Relaxed structures: Hf5Ge3

In Hf5Ge3, one Hf atom in 20 (15-fold site) was replaced by Mg, Ru or Au. All runs used one cell of 32 atoms, in which the atoms and the lattice relaxed.

Mg substituting for Hf (15-fold site) in Hf5Ge3 (P63/mcm), 1 in 20, relaxed in r2SCAN:
{"group": "Amm2", "cell": {"a": 11.124, "b": 13.732, "c": 7.955}, "sites": [["Ge", "2a", 0, 0, 0.6092], ["Ge", "2b", 0.5, 0, 0.6094], ["Ge", "4c", 0.2463, 0, 0.3907], ["Ge", "4d", 0, 0.1947, 0.1953], ["Ge", "4e", 0.5, 0.1947, 0.1964], ["Ge", "8f", 0.2499, 0.1946, 0.8052], ["Hf", "2a", 0, 0, 0.2538], ["Hf", "4c", 0.2505, 0, 0.748], ["Hf", "4d", 0, 0.1257, 0.8739], ["Hf", "4e", 0.5, 0.1258, 0.8731], ["Hf", "8f", 0.125, 0.167, 0.5002], ["Hf", "8f", 0.246, 0.125, 0.1257], ["Hf", "8f", 0.3745, 0.1668, 0.5018], ["Mg", "2b", 0.5, 0, 0.2413]]}

Mg substituting for Hf (15-fold site) in Hf5Ge3 (P63/mcm), 1 in 20, relaxed in PBEsol:
{"group": "Amm2", "cell": {"a": 11.036, "b": 13.647, "c": 7.906}, "sites": [["Ge", "2a", 0, 0, 0.6084], ["Ge", "2b", 0.5, 0, 0.6087], ["Ge", "4c", 0.2465, 0, 0.3919], ["Ge", "4d", 0, 0.1951, 0.1956], ["Ge", "4e", 0.5, 0.1957, 0.1968], ["Ge", "8f", 0.2499, 0.1951, 0.8047], ["Hf", "2a", 0, 0, 0.2529], ["Hf", "4c", 0.25, 0, 0.7486], ["Hf", "4d", 0, 0.1254, 0.8742], ["Hf", "4e", 0.5, 0.1251, 0.8738], ["Hf", "8f", 0.125, 0.167, 0.5002], ["Hf", "8f", 0.2461, 0.1246, 0.1252], ["Hf", "8f", 0.3745, 0.1669, 0.5016], ["Mg", "2b", 0.5, 0, 0.2411]]}

Mg substituting for Hf (15-fold site) in Hf5Ge3 (P63/mcm), 1 in 20, relaxed in HSE06:
{"group": "Amm2", "cell": {"a": 11.147, "b": 13.747, "c": 7.966}, "sites": [["Ge", "2a", 0, 0, 0.6089], ["Ge", "2b", 0.5, 0, 0.6087], ["Ge", "4c", 0.254, 0, 0.3913], ["Ge", "4d", 0, 0.1954, 0.1968], ["Ge", "4e", 0.5, 0.1949, 0.1956], ["Ge", "8f", 0.2501, 0.1948, 0.8049], ["Hf", "2b", 0.5, 0, 0.2542], ["Hf", "4c", 0.2498, 0, 0.7478], ["Hf", "4d", 0, 0.1254, 0.8733], ["Hf", "4e", 0.5, 0.1258, 0.8737], ["Hf", "8f", 0.1256, 0.1668, 0.5017], ["Hf", "8f", 0.2541, 0.125, 0.1256], ["Hf", "8f", 0.375, 0.167, 0.5003], ["Mg", "2a", 0, 0, 0.2419]]}

Ru substituting for Hf (15-fold site) in Hf5Ge3 (P63/mcm), 1 in 20, relaxed in r2SCAN:
{"group": "Amm2", "cell": {"a": 11.047, "b": 13.561, "c": 8.011}, "sites": [["Ge", "2a", 0, 0, 0.6147], ["Ge", "2b", 0.5, 0, 0.6067], ["Ge", "4c", 0.2435, 0, 0.39], ["Ge", "4d", 0, 0.1866, 0.1968], ["Ge", "4e", 0.5, 0.1948, 0.1917], ["Ge", "8f", 0.251, 0.1957, 0.803], ["Hf", "2b", 0.5, 0, 0.2519], ["Hf", "4c", 0.2512, 0, 0.7443], ["Hf", "4d", 0, 0.1255, 0.8753], ["Hf", "4e", 0.5, 0.1251, 0.8717], ["Hf", "8f", 0.1238, 0.1686, 0.5016], ["Hf", "8f", 0.2498, 0.1224, 0.1197], ["Hf", "8f", 0.3739, 0.1671, 0.4976], ["Ru", "2a", 0, 0, 0.2997]]}

Ru substituting for Hf (15-fold site) in Hf5Ge3 (P63/mcm), 1 in 20, relaxed in PBEsol:
{"group": "Amm2", "cell": {"a": 10.955, "b": 13.474, "c": 7.96}, "sites": [["Ge", "2a", 0, 0, 0.6129], ["Ge", "2b", 0.5, 0, 0.606], ["Ge", "4c", 0.243, 0, 0.3909], ["Ge", "4d", 0, 0.187, 0.1976], ["Ge", "4e", 0.5, 0.1954, 0.1923], ["Ge", "8f", 0.2509, 0.1961, 0.8026], ["Hf", "2b", 0.5, 0, 0.2514], ["Hf", "4c", 0.2515, 0, 0.7445], ["Hf", "4d", 0, 0.1245, 0.8762], ["Hf", "4e", 0.5, 0.1246, 0.8723], ["Hf", "8f", 0.1238, 0.1687, 0.5018], ["Hf", "8f", 0.2493, 0.1218, 0.1196], ["Hf", "8f", 0.3739, 0.1671, 0.4976], ["Ru", "2a", 0, 0, 0.2954]]}

Ru substituting for Hf (15-fold site) in Hf5Ge3 (P63/mcm), 1 in 20, relaxed in HSE06:
{"group": "Amm2", "cell": {"a": 11.07, "b": 13.573, "c": 8.023}, "sites": [["Ge", "2a", 0, 0, 0.6066], ["Ge", "2b", 0.5, 0, 0.615], ["Ge", "4c", 0.2572, 0, 0.3898], ["Ge", "4d", 0, 0.1951, 0.1917], ["Ge", "4e", 0.5, 0.187, 0.1975], ["Ge", "8f", 0.2488, 0.1961, 0.8024], ["Hf", "2a", 0, 0, 0.2517], ["Hf", "4c", 0.2494, 0, 0.7441], ["Hf", "4d", 0, 0.1253, 0.8716], ["Hf", "4e", 0.5, 0.1253, 0.8757], ["Hf", "8f", 0.1261, 0.1669, 0.4974], ["Hf", "8f", 0.2499, 0.1226, 0.119], ["Hf", "8f", 0.3763, 0.1686, 0.5017], ["Ru", "2b", 0.5, 0, 0.3038]]}

Au substituting for Hf (15-fold site) in Hf5Ge3 (P63/mcm), 1 in 20, relaxed in r2SCAN:
32
Lattice="7.965 0 -0.0186 -3.9825 6.8512 0.0093 -0.0259 0 11.1915" pbc="T T T"
Hf 4.004 2.257 0.014
Hf 0.021 4.59 0.023
Au -2.852 6.849 0.684
Ge 1.58 2.652 1.447
Ge 0.912 6.849 1.434
Hf -1 1.734 1.474
Ge -2.403 4.195 1.456
Hf 2.982 5.114 1.465
Hf 3.993 2.265 2.822
Hf 0.01 4.582 2.831
Hf 1 1.687 4.25
Ge -1.549 2.669 4.226
Ge 2.433 4.178 4.217
Hf 1.981 6.849 4.227
Hf -2.982 5.16 4.259
Ge -0.864 6.849 4.276
Hf 3.998 2.288 5.608
Hf 0.015 4.559 5.617
Hf -0.996 1.714 7.028
Ge 1.566 2.667 6.976
Ge -2.416 4.18 6.985
Hf 2.987 5.133 7.018
Hf -1.952 6.849 7.015
Ge 0.873 6.849 7.036
Hf 3.984 2.302 8.404
Hf 0.002 4.545 8.413
Hf 1.014 1.769 9.674
Hf -2.968 5.078 9.683
Ge -0.857 6.849 9.705
Ge -1.549 2.653 9.839
Ge 2.433 4.195 9.83
Hf 1.951 6.849 9.825

Au substituting for Hf (15-fold site) in Hf5Ge3 (P63/mcm), 1 in 20, relaxed in HSE06:
32
Lattice="7.9747 0 -0.0125 -3.9874 6.8542 0.0063 -0.0173 0 11.208" pbc="T T T"
Hf 4.003 2.26 0.013
Hf 0.016 4.59 0.019
Au -2.72 6.852 0.75
Ge 1.584 2.678 1.443
Ge -2.404 4.172 1.45
Ge 0.901 6.852 1.427
Hf -0.99 1.715 1.464
Hf 2.998 5.135 1.457
Hf 3.995 2.265 2.826
Hf 0.008 4.585 2.832
Ge -1.555 2.673 4.225
Ge 2.432 4.178 4.219
Hf 1.979 6.852 4.228
Hf 0.999 1.687 4.255
Hf -2.988 5.163 4.261
Ge -0.86 6.852 4.286
Hf 4.002 2.291 5.617
Hf 0.014 4.559 5.623
Hf -0.998 1.715 7.033
Ge 1.57 2.67 6.992
Ge -2.418 4.18 6.999
Hf 2.99 5.135 7.026
Hf -1.951 6.852 7.024
Ge 0.87 6.852 7.043
Hf 3.99 2.304 8.419
Hf 0.003 4.546 8.425
Hf 1.013 1.756 9.706
Hf -2.975 5.094 9.712
Ge -0.848 6.852 9.715
Ge 2.434 4.191 9.844
Hf 1.955 6.852 9.832
Ge -1.553 2.659 9.85
